Relaxed structures: Sc8PdCu2

One point defect at a time was put into Sc8PdCu2: Cu-on-Sc antisite (site 1 of 4); Cu vacancy. The perfect cell has 33 atoms. Its lattice was held, and the atoms relaxed.

Sc8PdCu2 (C2/m), relaxed in r2SCAN+D3(BJ)-ATM:
{"group": "C2/m", "cell": {"a": 15.909, "b": 4.716, "c": 6.297, "beta": 109.43}, "sites": [["Cu", "4i", 0.1804, 0.5, 0.705], ["Pd", "2a", 0, 0, 0], ["Sc", "4i", 0.0305, 0.5, 0.7825], ["Sc", "4i", 0.0954, 0, 0.4554], ["Sc", "4i", 0.1716, 0, 0.9768], ["Sc", "4i", 0.1954, 0.5, 0.3117]]}

A neutral Cu-on-Sc antisite (site 1 of 4) in Sc8PdCu2 (C2/m), 33-atom cell, relaxed in r2SCAN:
33
Lattice="2.0683 -4.7365 -5.9721 -8.0028 2.3682 0.0185 2.0683 9.4729 -5.9721" pbc="T T T"
Sc -1.495 4.864 -10.062
Cu -3.389 7.086 -9.017
Sc 1.497 0.018 -8.676
Sc 1.533 4.758 -8.654
Sc -0.429 2.451 -7.852
Sc -0.492 7.084 -7.912
Cu -2.381 -0.016 -7.746
Cu -2.447 4.718 -7.68
Cu -2.476 9.508 -7.718
Sc -4.98 -0.025 -7.318
Sc -4.984 4.712 -7.193
Sc -5.051 9.511 -7.226
Sc -3.198 7.166 -6.265
Sc -3.078 -2.389 -6.155
Sc -3.129 2.306 -6.08
Pd -5.906 2.308 -5.958
Pd 2.026 4.809 -5.92
Sc -0.696 -0.052 -5.828
Sc -0.707 4.813 -5.783
Sc -0.735 9.453 -5.822
Sc 1.117 2.376 -4.693
Sc 1.255 -2.525 -4.619
Sc 1.18 7.254 -4.536
Cu -1.474 7.155 -4.258
Cu -1.341 -2.402 -4.217
Cu -1.417 2.371 -4.219
Sc -3.556 -0.193 -4.081
Sc -3.402 4.793 -4.142
Sc -5.304 2.408 -3.296
Sc -5.372 7.08 -3.24
Sc -0.595 -0.028 -2.734
Sc -2.466 2.316 -1.883
Pd -7.97 2.352 -0.011

A neutral Cu-on-Sc antisite (site 1 of 4) in Sc8PdCu2 (C2/m), 33-atom cell, relaxed in PBEsol:
33
Lattice="2.0358 -4.6707 -5.9304 -7.9039 2.3353 0.0091 2.0358 9.3413 -5.9304" pbc="T T T"
Sc -1.482 4.786 -10.021
Sc -3.269 2.312 -9.147
Cu -3.334 6.989 -8.972
Sc 1.498 4.691 -8.604
Sc -0.49 6.989 -7.857
Sc -0.429 2.406 -7.791
Cu -2.352 -0.013 -7.695
Cu -2.429 4.668 -7.654
Cu -2.448 9.361 -7.682
Sc -4.933 -0.025 -7.271
Sc -5.011 9.375 -7.175
Sc -4.952 4.65 -7.149
Sc -3.168 7.061 -6.243
Sc -3.044 -2.359 -6.13
Sc -3.106 2.286 -6.06
Pd -5.848 2.276 -5.923
Pd 1.991 4.739 -5.872
Sc -0.689 -0.049 -5.78
Sc -0.71 4.745 -5.753
Sc -0.718 9.32 -5.782
Sc 1.245 -2.484 -4.558
Sc 1.096 2.346 -4.642
Sc 1.162 7.146 -4.474
Cu -1.336 -2.371 -4.195
Cu -1.426 2.331 -4.195
Cu -1.481 7.061 -4.235
Sc -3.503 -0.173 -4.078
Sc -3.371 4.724 -4.131
Sc -5.244 2.376 -3.275
Sc -0.579 -0.025 -2.717
Sc -0.564 4.684 -2.698
Sc -2.437 2.29 -1.862
Pd -7.86 2.32 0.005

A neutral Cu-on-Sc antisite (site 1 of 4) in Sc8PdCu2 (C2/m), 33-atom cell, relaxed in r2SCAN+D3(BJ)-ATM:
33
Lattice="2.0685 -4.7155 -5.948 -7.9542 2.3578 0.0355 2.0685 9.431 -5.948" pbc="T T T"
Sc -1.468 4.85 -10.023
Cu -3.352 7.057 -8.965
Sc 1.496 0.019 -8.639
Sc 1.531 4.738 -8.622
Sc -0.472 7.052 -7.86
Sc -0.402 2.437 -7.799
Cu -2.351 -0.013 -7.711
Cu -2.446 9.46 -7.686
Cu -2.416 4.701 -7.65
Sc -4.94 -0.028 -7.271
Sc -4.941 4.698 -7.154
Sc -5.007 9.467 -7.185
Sc -3.16 7.135 -6.222
Sc -3.043 -2.378 -6.124
Sc -3.096 2.294 -6.05
Pd -5.86 2.301 -5.919
Pd 2.029 4.782 -5.897
Sc -0.682 -0.051 -5.793
Sc -0.693 4.789 -5.751
Sc -0.716 9.413 -5.793
Sc 1.128 2.363 -4.675
Sc 1.259 -2.511 -4.594
Sc 1.187 7.221 -4.516
Cu -1.326 -2.39 -4.185
Cu -1.4 2.361 -4.189
Cu -1.453 7.12 -4.225
Sc -3.531 -0.194 -4.066
Sc -3.38 4.766 -4.126
Sc -5.259 2.396 -3.269
Sc -5.315 7.05 -3.215
Sc -0.598 -0.029 -2.717
Sc -2.439 2.31 -1.857
Pd -7.916 2.343 0.015

A neutral Cu vacancy in Sc8PdCu2 (C2/m), 33-atom cell, relaxed in r2SCAN:
32
Lattice="2.0683 -4.7365 -5.9721 -8.0028 2.3682 0.0185 2.0683 9.4729 -5.9721" pbc="T T T"
Pd -3.825 7.118 -11.877
Sc -1.358 4.6 -10.084
Sc -3.23 7.163 -9.249
Sc 1.574 4.61 -8.72
Sc -0.222 7.084 -8.439
Sc -0.4 2.348 -7.811
Cu -2.478 4.703 -7.768
Cu -2.469 0.012 -7.697
Cu -2.496 9.516 -7.698
Sc -5.014 4.708 -7.205
Sc -5.015 9.511 -7.167
Sc -5.013 -0.012 -7.081
Sc -3.077 7.054 -6.162
Sc -3.13 2.429 -6.13
Sc -0.671 4.856 -5.967
Sc -0.661 9.266 -6
Pd 2.041 -0.005 -5.902
Pd -5.887 7.088 -5.935
Sc -2.885 -2.388 -5.796
Sc -0.748 0.067 -5.828
Sc 1.097 2.39 -4.656
Sc 0.701 -2.392 -4.564
Sc 1.135 7.089 -4.591
Cu -1.452 2.461 -4.231
Cu -1.448 7.039 -4.186
Sc -3.523 0.153 -4.079
Sc -3.43 4.712 -4.09
Sc -5.314 7.053 -3.242
Sc -5.49 2.365 -3.125
Sc -0.607 0.124 -2.681
Sc -0.547 4.736 -2.721
Sc -2.517 2.427 -1.869

A neutral Cu vacancy in Sc8PdCu2 (C2/m), 33-atom cell, relaxed in PBEsol:
32
Lattice="2.0358 -4.6707 -5.9304 -7.9039 2.3353 0.0091 2.0358 9.3413 -5.9304" pbc="T T T"
Pd -3.773 7.019 -11.793
Sc -1.356 4.534 -10.033
Sc -3.216 7.069 -9.176
Sc 1.542 4.556 -8.673
Sc -0.25 6.989 -8.385
Sc -0.404 2.315 -7.757
Cu -2.448 4.649 -7.725
Cu -2.439 0.006 -7.649
Cu -2.461 9.379 -7.649
Sc -4.971 4.646 -7.172
Sc -4.975 9.375 -7.138
Sc -4.968 -0.012 -7.049
Sc -3.106 2.396 -6.107
Sc -3.052 6.957 -6.128
Sc -0.643 9.132 -5.958
Pd 2.01 -0.01 -5.852
Sc -0.658 4.791 -5.927
Pd -5.818 6.992 -5.903
Sc -2.869 -2.357 -5.767
Sc -0.741 0.068 -5.784
Sc 1.085 2.356 -4.611
Sc 0.69 -2.356 -4.523
Sc 1.132 6.991 -4.541
Cu -1.449 2.424 -4.208
Cu -1.438 6.943 -4.162
Sc -3.485 0.155 -4.071
Sc -3.394 4.643 -4.077
Sc -5.259 6.954 -3.219
Sc -5.431 2.329 -3.094
Sc -0.597 0.117 -2.669
Sc -0.533 4.668 -2.71
Sc -2.485 2.39 -1.85

A neutral Cu vacancy in Sc8PdCu2 (C2/m), 33-atom cell, relaxed in r2SCAN+D3(BJ)-ATM:
32
Lattice="2.0685 -4.7155 -5.948 -7.9542 2.3578 0.0355 2.0685 9.431 -5.948" pbc="T T T"
Pd -3.771 7.089 -11.812
Sc -1.331 4.583 -10.041
Sc -3.182 7.131 -9.192
Sc 1.583 4.593 -8.684
Sc -0.193 7.054 -8.39
Sc -0.374 2.336 -7.761
Cu -2.437 0.01 -7.664
Cu -2.45 4.683 -7.732
Cu -2.462 9.473 -7.664
Sc -4.976 4.687 -7.157
Sc -4.968 9.471 -7.12
Sc -4.972 -0.014 -7.046
Sc -3.097 2.418 -6.099
Sc -3.046 7.024 -6.126
Sc -0.645 9.224 -5.967
Pd 2.044 -0.007 -5.877
Sc -0.657 4.837 -5.935
Pd -5.841 7.058 -5.896
Sc -2.848 -2.377 -5.757
Sc -0.731 0.066 -5.794
Sc 1.106 2.382 -4.628
Sc 1.141 7.059 -4.57
Sc 0.707 -2.384 -4.544
Cu -1.433 2.451 -4.201
Cu -1.431 7.006 -4.154
Sc -3.506 0.15 -4.069
Sc -3.406 4.69 -4.076
Sc -5.266 7.024 -3.215
Sc -5.453 2.353 -3.095
Sc -0.612 0.122 -2.67
Sc -0.542 4.713 -2.709
Sc -2.495 2.417 -1.846
